Relaxed structures: RuSn2

In RuSn2, one Sn atom in 16 was replaced by W or Au. All runs used one cell of 24 atoms, in which the atoms and the lattice relaxed.

W substituting for Sn in RuSn2 (I4/mcm), 1 in 16, relaxed in r2SCAN:
{"group": "Imm2", "cell": {"a": 9.003, "b": 11.552, "c": 8.937}, "sites": [["Ru", "8e", 0.2437, 0.3774, 0.2551], ["Ru", "8e", 0.247, 0.3746, 0.752], ["Sn", "2a", 0, 0, 0.3401], ["Sn", "2a", 0, 0, 0.669], ["Sn", "2b", 0, 0.5, 0.6347], ["Sn", "4c", 0.1627, 0.5, 0.9997], ["Sn", "4c", 0.1665, 0, 0.002], ["Sn", "4d", 0, 0.2489, 0.1706], ["Sn", "4d", 0, 0.2534, 0.8413], ["Sn", "8e", 0.163, 0.2502, 0.5025], ["W", "2b", 0, 0.5, 0.2906]]}

W substituting for Sn in RuSn2 (I4/mcm), 1 in 16, relaxed in PBEsol:
{"group": "Imm2", "cell": {"a": 8.968, "b": 11.432, "c": 8.904}, "sites": [["Ru", "8e", 0.2442, 0.3772, 0.255], ["Ru", "8e", 0.2474, 0.3745, 0.7519], ["Sn", "2a", 0, 0, 0.3405], ["Sn", "2a", 0, 0, 0.6682], ["Sn", "2b", 0, 0.5, 0.6346], ["Sn", "4c", 0.162, 0.5, 0.9996], ["Sn", "4c", 0.1656, 0, 0.0021], ["Sn", "4d", 0, 0.2493, 0.1698], ["Sn", "4d", 0, 0.2533, 0.8413], ["Sn", "8e", 0.1626, 0.2501, 0.5024], ["W", "2b", 0, 0.5, 0.2937]]}

W substituting for Sn in RuSn2 (I4/mcm), 1 in 16, relaxed in HSE06:
{"group": "Imm2", "cell": {"a": 8.943, "b": 11.504, "c": 8.89}, "sites": [["Ru", "8e", 0.2428, 0.3776, 0.2551], ["Ru", "8e", 0.2468, 0.3746, 0.7519], ["Sn", "2a", 0, 0, 0.3397], ["Sn", "2a", 0, 0, 0.6692], ["Sn", "2b", 0, 0.5, 0.6368], ["Sn", "4c", 0.1629, 0.5, 0.9993], ["Sn", "4c", 0.1662, 0, 0.0022], ["Sn", "4d", 0, 0.2485, 0.1708], ["Sn", "4d", 0, 0.2532, 0.8401], ["Sn", "8e", 0.1641, 0.2499, 0.5025], ["W", "2b", 0, 0.5, 0.2919]]}

Au substituting for Sn in RuSn2 (I4/mcm), 1 in 16, relaxed in r2SCAN:
{"group": "Imm2", "cell": {"a": 9.024, "b": 11.584, "c": 8.944}, "sites": [["Au", "2b", 0, 0.5, 0.3271], ["Ru", "8e", 0.2443, 0.1259, 0.7506], ["Ru", "8e", 0.247, 0.3752, 0.7483], ["Sn", "2a", 0, 0, 0.3309], ["Sn", "2a", 0, 0, 0.6611], ["Sn", "2b", 0, 0.5, 0.6701], ["Sn", "4c", 0.163, 0.5, 0.0046], ["Sn", "4c", 0.1686, 0, 0.9982], ["Sn", "4d", 0, 0.2485, 0.839], ["Sn", "4d", 0, 0.2548, 0.1692], ["Sn", "8e", 0.163, 0.2504, 0.4983]]}

Au substituting for Sn in RuSn2 (I4/mcm), 1 in 16, relaxed in PBEsol:
{"group": "Imm2", "cell": {"a": 8.998, "b": 11.437, "c": 8.912}, "sites": [["Au", "2b", 0, 0.5, 0.3271], ["Ru", "8e", 0.2445, 0.1257, 0.7507], ["Ru", "8e", 0.2478, 0.3752, 0.749], ["Sn", "2a", 0, 0, 0.3327], ["Sn", "2a", 0, 0, 0.661], ["Sn", "2b", 0, 0.5, 0.6623], ["Sn", "4c", 0.1623, 0.5, 0.004], ["Sn", "4c", 0.1668, 0, 0.9987], ["Sn", "4d", 0, 0.2496, 0.8398], ["Sn", "4d", 0, 0.2553, 0.1689], ["Sn", "8e", 0.1625, 0.2509, 0.4988]]}

Au substituting for Sn in RuSn2 (I4/mcm), 1 in 16, relaxed in HSE06:
{"group": "Imm2", "cell": {"a": 8.972, "b": 11.558, "c": 8.882}, "sites": [["Au", "2b", 0, 0.5, 0.3245], ["Ru", "8e", 0.2438, 0.1259, 0.7505], ["Ru", "8e", 0.247, 0.375, 0.7482], ["Sn", "2a", 0, 0, 0.3295], ["Sn", "2a", 0, 0, 0.6618], ["Sn", "2b", 0, 0.5, 0.6741], ["Sn", "4c", 0.1639, 0.5, 0.0047], ["Sn", "4c", 0.1696, 0, 0.9983], ["Sn", "4d", 0, 0.2483, 0.8377], ["Sn", "4d", 0, 0.2553, 0.1704], ["Sn", "8e", 0.1643, 0.2504, 0.4982]]}
